Relaxed structures: Rb2ReFCl5

In Rb2ReFCl5, one Cl atom in 20 (site 1 of 2) was replaced by S, Se or Br. All runs used one cell of 36 atoms, in which the atoms and the lattice relaxed.

Rb2ReFCl5 (I4mm), spin-polarized, relaxed in HSE06:
{"group": "I4mm", "cell": {"a": 7.164, "c": 10.029}, "sites": [["Cl", "2a", 0, 0, 0.0138], ["Cl", "8c", 0.2331, 0.2331, 0.2517], ["F", "2a", 0, 0, 0.4423], ["Rb", "4b", 0, 0.5, 0.4999], ["Re", "2a", 0, 0, 0.2488]]}

Rb2ReFCl5 (I4mm), spin-polarized, relaxed in PBEsol:
{"group": "I4mm", "cell": {"a": 6.982, "c": 9.788}, "sites": [["Cl", "2a", 0, 0, 0.0091], ["Cl", "8c", 0.2379, 0.2379, 0.2515], ["F", "2a", 0, 0, 0.4475], ["Rb", "4b", 0, 0.5, 0.0003], ["Re", "2a", 0, 0, 0.2483]]}

S substituting for Cl (site 1 of 2) in Rb2ReFCl5 (I4mm), 1 in 20, spin-polarized, relaxed in HSE06:
{"group": "I4mm", "cell": {"a": 10.253, "c": 19.537}, "sites": [["Cl", "2a", 0, 0, 0.9928], ["Cl", "4b", 0, 0.5, 0.244], ["Cl", "8d", 0, 0.2304, 0.8708], ["Cl", "8d", 0, 0.2318, 0.379], ["Cl", "8d", 0, 0.2692, 0.1224], ["Cl", "8d", 0, 0.2695, 0.6215], ["F", "2a", 0, 0, 0.2936], ["F", "2a", 0, 0, 0.7731], ["F", "4b", 0, 0.5, 0.0245], ["Rb", "8c", 0.2436, 0.2436, 0.9962], ["Rb", "8c", 0.2441, 0.2441, 0.252], ["Re", "2a", 0, 0, 0.3936], ["Re", "2a", 0, 0, 0.8719], ["Re", "4b", 0, 0.5, 0.1235], ["S", "2a", 0, 0, 0.5004]]}

S substituting for Cl (site 1 of 2) in Rb2ReFCl5 (I4mm), 1 in 20, spin-polarized, relaxed in PBEsol:
{"group": "I4mm", "cell": {"a": 9.98, "c": 19.036}, "sites": [["Cl", "2a", 0, 0, 0.9952], ["Cl", "4b", 0, 0.5, 0.2461], ["Cl", "8d", 0, 0.2356, 0.8707], ["Cl", "8d", 0, 0.2367, 0.3797], ["Cl", "8d", 0, 0.2642, 0.1223], ["Cl", "8d", 0, 0.2644, 0.6212], ["F", "2a", 0, 0, 0.2917], ["F", "2a", 0, 0, 0.7701], ["F", "4b", 0, 0.5, 0.0213], ["Rb", "8c", 0.244, 0.244, 0.9958], ["Rb", "8c", 0.2447, 0.2447, 0.2519], ["Re", "2a", 0, 0, 0.3949], ["Re", "2a", 0, 0, 0.872], ["Re", "4b", 0, 0.5, 0.1233], ["S", "2a", 0, 0, 0.5055]]}

S substituting for Cl (site 1 of 2) in Rb2ReFCl5 (I4mm), 1 in 20, spin-polarized, relaxed in r2SCAN:
{"group": "I4mm", "cell": {"a": 10.078, "c": 19.252}, "sites": [["Cl", "2a", 0, 0, 0.995], ["Cl", "4b", 0, 0.5, 0.246], ["Cl", "8d", 0, 0.2349, 0.8709], ["Cl", "8d", 0, 0.2365, 0.3785], ["Cl", "8d", 0, 0.2647, 0.1224], ["Cl", "8d", 0, 0.2649, 0.6216], ["F", "2a", 0, 0, 0.2914], ["F", "2a", 0, 0, 0.7714], ["F", "4b", 0, 0.5, 0.0226], ["Rb", "8c", 0.2443, 0.2443, 0.9964], ["Rb", "8c", 0.2447, 0.2447, 0.2518], ["Re", "2a", 0, 0, 0.3934], ["Re", "2a", 0, 0, 0.8722], ["Re", "4b", 0, 0.5, 0.1237], ["S", "2a", 0, 0, 0.5025]]}

Se substituting for Cl (site 1 of 2) in Rb2ReFCl5 (I4mm), 1 in 20, spin-polarized, relaxed in HSE06:
{"group": "I4mm", "cell": {"a": 10.288, "c": 19.517}, "sites": [["Cl", "2a", 0, 0, 0.9924], ["Cl", "4b", 0, 0.5, 0.2442], ["Cl", "8d", 0, 0.2296, 0.8701], ["Cl", "8d", 0, 0.2311, 0.3787], ["Cl", "8d", 0, 0.2699, 0.1223], ["Cl", "8d", 0, 0.2704, 0.6219], ["F", "2a", 0, 0, 0.2936], ["F", "2a", 0, 0, 0.7724], ["F", "4b", 0, 0.5, 0.0245], ["Rb", "8c", 0.2422, 0.2422, 0.9954], ["Rb", "8c", 0.2429, 0.2429, 0.2521], ["Re", "2a", 0, 0, 0.3936], ["Re", "2a", 0, 0, 0.8712], ["Re", "4b", 0, 0.5, 0.1237], ["Se", "2a", 0, 0, 0.5072]]}

Se substituting for Cl (site 1 of 2) in Rb2ReFCl5 (I4mm), 1 in 20, spin-polarized, relaxed in PBEsol:
{"group": "I4mm", "cell": {"a": 10.014, "c": 19.014}, "sites": [["Cl", "2a", 0, 0, 0.9947], ["Cl", "4b", 0, 0.5, 0.2463], ["Cl", "8d", 0, 0.2349, 0.8699], ["Cl", "8d", 0, 0.2361, 0.3796], ["Cl", "8d", 0, 0.265, 0.1222], ["Cl", "8d", 0, 0.2654, 0.6216], ["F", "2a", 0, 0, 0.2916], ["F", "2a", 0, 0, 0.7692], ["F", "4b", 0, 0.5, 0.0212], ["Rb", "8c", 0.2425, 0.2425, 0.9948], ["Rb", "8c", 0.2432, 0.2432, 0.2522], ["Re", "2a", 0, 0, 0.395], ["Re", "2a", 0, 0, 0.8712], ["Re", "4b", 0, 0.5, 0.1234], ["Se", "2a", 0, 0, 0.5126]]}

Se substituting for Cl (site 1 of 2) in Rb2ReFCl5 (I4mm), 1 in 20, spin-polarized, relaxed in r2SCAN:
{"group": "I4mm", "cell": {"a": 10.114, "c": 19.247}, "sites": [["Cl", "2a", 0, 0, 0.9945], ["Cl", "4b", 0, 0.5, 0.2463], ["Cl", "8d", 0, 0.2341, 0.8703], ["Cl", "8d", 0, 0.2359, 0.3779], ["Cl", "8d", 0, 0.2654, 0.1224], ["Cl", "8d", 0, 0.266, 0.6222], ["F", "2a", 0, 0, 0.291], ["F", "2a", 0, 0, 0.7708], ["F", "4b", 0, 0.5, 0.0229], ["Rb", "8c", 0.2429, 0.2429, 0.9957], ["Rb", "8c", 0.2436, 0.2436, 0.2519], ["Re", "2a", 0, 0, 0.393], ["Re", "2a", 0, 0, 0.8715], ["Re", "4b", 0, 0.5, 0.124], ["Se", "2a", 0, 0, 0.5088]]}

Br substituting for Cl (site 1 of 2) in Rb2ReFCl5 (I4mm), 1 in 20, spin-polarized, relaxed in HSE06:
{"group": "I4mm", "cell": {"a": 10.165, "c": 20.123}, "sites": [["Br", "2a", 0, 0, 0.4977], ["Cl", "2a", 0, 0, 0.9929], ["Cl", "4b", 0, 0.5, 0.2433], ["Cl", "8d", 0, 0.2323, 0.3718], ["Cl", "8d", 0, 0.2323, 0.8743], ["Cl", "8d", 0, 0.2675, 0.1245], ["Cl", "8d", 0, 0.2678, 0.6251], ["F", "2a", 0, 0, 0.2768], ["F", "2a", 0, 0, 0.7793], ["F", "4b", 0, 0.5, 0.0298], ["Rb", "8c", 0.2477, 0.2477, 0.0002], ["Rb", "8c", 0.2499, 0.2499, 0.7498], ["Re", "2a", 0, 0, 0.3732], ["Re", "2a", 0, 0, 0.8757], ["Re", "4b", 0, 0.5, 0.1263]]}

Br substituting for Cl (site 1 of 2) in Rb2ReFCl5 (I4mm), 1 in 20, spin-polarized, relaxed in PBEsol:
{"group": "I4mm", "cell": {"a": 9.908, "c": 19.628}, "sites": [["Br", "2a", 0, 0, 0.5003], ["Cl", "2a", 0, 0, 0.9952], ["Cl", "4b", 0, 0.5, 0.2457], ["Cl", "8d", 0, 0.2371, 0.3722], ["Cl", "8d", 0, 0.2371, 0.8742], ["Cl", "8d", 0, 0.2627, 0.1246], ["Cl", "8d", 0, 0.2631, 0.6252], ["F", "2a", 0, 0, 0.2743], ["F", "2a", 0, 0, 0.7766], ["F", "4b", 0, 0.5, 0.0272], ["Rb", "8c", 0.2476, 0.2476, 0.9998], ["Rb", "8c", 0.25, 0.25, 0.2496], ["Re", "2a", 0, 0, 0.3736], ["Re", "2a", 0, 0, 0.8758], ["Re", "4b", 0, 0.5, 0.1265]]}

Br substituting for Cl (site 1 of 2) in Rb2ReFCl5 (I4mm), 1 in 20, spin-polarized, relaxed in r2SCAN:
{"group": "I4mm", "cell": {"a": 10.001, "c": 19.817}, "sites": [["Br", "2a", 0, 0, 0.4997], ["Cl", "2a", 0, 0, 0.9949], ["Cl", "4b", 0, 0.5, 0.2455], ["Cl", "8d", 0, 0.2367, 0.8741], ["Cl", "8d", 0, 0.2367, 0.3719], ["Cl", "8d", 0, 0.2632, 0.1245], ["Cl", "8d", 0, 0.2635, 0.6252], ["F", "2a", 0, 0, 0.2748], ["F", "2a", 0, 0, 0.7773], ["F", "4b", 0, 0.5, 0.028], ["Rb", "8c", 0.2477, 0.2477, 0], ["Rb", "8c", 0.2499, 0.2499, 0.7497], ["Re", "2a", 0, 0, 0.3733], ["Re", "2a", 0, 0, 0.8756], ["Re", "4b", 0, 0.5, 0.1265]]}
